Relaxed structures: Ti3N2

The amount of C in Ti3N2 was varied, by putting it in place of one N atom in cells of 20 and 10 atoms. In each cell the atoms and the lattice relaxed.

C substituting for N in Ti3N2 (R-3c), 12.5% C, relaxed in r2SCAN (VASP):
20
Lattice="-5.1946 0 0 2.5973 -4.4986 0 0 2.9991 9.6525" pbc="T T T"
N -2.597 -1.5 0.093
Ti 1.666 -2.978 1.207
Ti -0.851 -1.567 1.207
Ti -3.411 0.046 1.207
C 0 0 2.293
N 0 -2.999 2.523
Ti -1.752 -3.042 3.626
Ti 0.839 -1.46 3.626
Ti -1.684 0.003 3.626
N -2.597 -1.5 4.736
N 0 0 4.937
Ti -0.919 -1.496 6.039
Ti -3.439 -0.048 6.039
Ti -0.836 1.544 6.039
N -2.597 1.5 7.132
N -2.597 -1.5 7.35
Ti 0.837 -1.544 8.436
Ti -1.756 0.047 8.436
Ti -4.276 1.497 8.436
N 0 0 9.538

C substituting for N in Ti3N2 (R-3c), 12.5% C, relaxed in PBEsol (Quantum ESPRESSO):
20
Lattice="-5.1521 0 0 2.5761 -4.4619 0 0 2.9746 9.5696" pbc="T T T"
N -2.576 -1.487 0.091
Ti 1.647 -2.952 1.197
Ti -0.843 -1.559 1.197
Ti -3.38 0.049 1.197
C 0 0 2.274
N 0 -2.975 2.503
Ti -1.739 -3.019 3.595
Ti 0.831 -1.446 3.595
Ti -1.668 0.003 3.595
N -2.576 -1.487 4.695
N 0 0 4.894
Ti -0.916 -1.484 5.986
Ti -3.409 -0.051 5.986
Ti -0.827 1.535 5.986
N -2.576 1.487 7.068
N -2.576 -1.487 7.288
Ti 0.828 -1.536 8.364
Ti -1.744 0.051 8.364
Ti -4.236 1.485 8.364
N 0 0 9.454

C substituting for N in Ti3N2 (R-3c), 25% C, relaxed in r2SCAN (VASP):
10
Lattice="-5.2086 0 0 -2.6043 4.5108 0 2.6043 -1.5036 -4.8421" pbc="T T T"
N -2.604 1.504 -4.743
Ti -3.541 0.026 -3.624
Ti -0.856 1.431 -3.624
Ti -3.416 3.054 -3.624
C -5.209 3.007 -2.547
N 0 0 -2.303
Ti -1.761 -0.043 -1.215
Ti -4.366 1.546 -1.215
Ti -1.687 3.008 -1.215
N -2.604 1.504 -0.099

C substituting for N in Ti3N2 (R-3c), 25% C, relaxed in PBEsol (Quantum ESPRESSO):
10
Lattice="-5.1674 0 0 -2.5837 4.4751 0 2.5837 -1.4917 -4.7974" pbc="T T T"
N -2.584 1.492 -4.703
Ti -3.517 0.028 -3.591
Ti -0.849 1.415 -3.591
Ti -3.385 3.032 -3.591
C -5.167 2.983 -2.524
N 0 0 -2.28
Ti -1.748 -0.044 -1.202
Ti -4.332 1.536 -1.202
Ti -1.671 2.983 -1.202
N -2.584 1.492 -0.1
